Computed properties of NbTiC2 (Pmmn)

NbTiC2 was built from ZrTiC2 (Pmn21; itself made from TiSi by substitution) by replacing Zr by Nb.

How was it computed?
The geometry is from r2SCAN (500 eV cutoff) under symmetry constraints. Values from the hybrid HSE06 and PBEsol follow a separate relaxation.

Computing times, on virtual CPUs of a shared AMD EPYC server
Method | k-points | One run
r2SCAN | 11×6×8 | 59 s on 1 CPU
PBEsol | 11×6×8 | 38 s on 1 CPU
r2SCAN+SOC | 11×6×8 | 1.9 min on 1 CPU
HSE06 | 9×5×7 | 73 s on 2 CPUs
One run is the wall time to compute the 8-atom cell from scratch, at fixed geometry with those k-points, plus any analysis of its bands, orbitals and charges, which differs between methods.

The formation energy's elemental references include diamond-cubic C. The resistivity is only the part that phonons cause in a perfect, ordered crystal, by the Boltzmann equation with harmonic phonons and no thermal expansion. In tests, half of 74 compounds measured 1.1 to 2 times r2SCAN's value, or 1.2 to 2.1 times PBEsol's, in part from their defects. A quarter measured more, carbides often several times as much, and a few about a third less than was computed. The mean over directions is the inverse of the mean conductivity, and is near a polycrystal's value. HSE06 tends to make a metal's bands too wide and its moments too large, so a GGA is often nearer to measurement.

Where are the atoms?
The crystal is orthorhombic (Pmmn). Its primitive cell in POSCAR format:
NbTiC2
1.0
3.1185 0 0
0 6.2267 0
0 0 4.4136
C Ti Nb
4 2 2
Direct
0 0.1205 0.75
0.5 0.3694 0.25
0.5 0.8795 0.25
0 0.6306 0.75
0 0.1224 0.25
0.5 0.8776 0.75
0.5 0.3724 0.75
0 0.6276 0.25

What does the calculation predict?
Property | r2SCAN | HSE06 | PBEsol
Formation energy (eV/atom) | −0.899 | −0.892 | −0.809
Volume per atom (Å³) | 10.71 | 10.52 | 10.48
Resistivity from phonons at 300 K (mean over directions), in μΩ cm | 21.4 | n/a | 17.9
Bulk modulus (GPa) | n/a | 306 | 295

It has no band gap in r2SCAN, and the states at the Fermi level are mainly Nb d, Ti d and C p. It has none in HSE06 either.

What is known of its stability?
At 0 K, r2SCAN finds no imaginary vibration in a supercell of 192 atoms.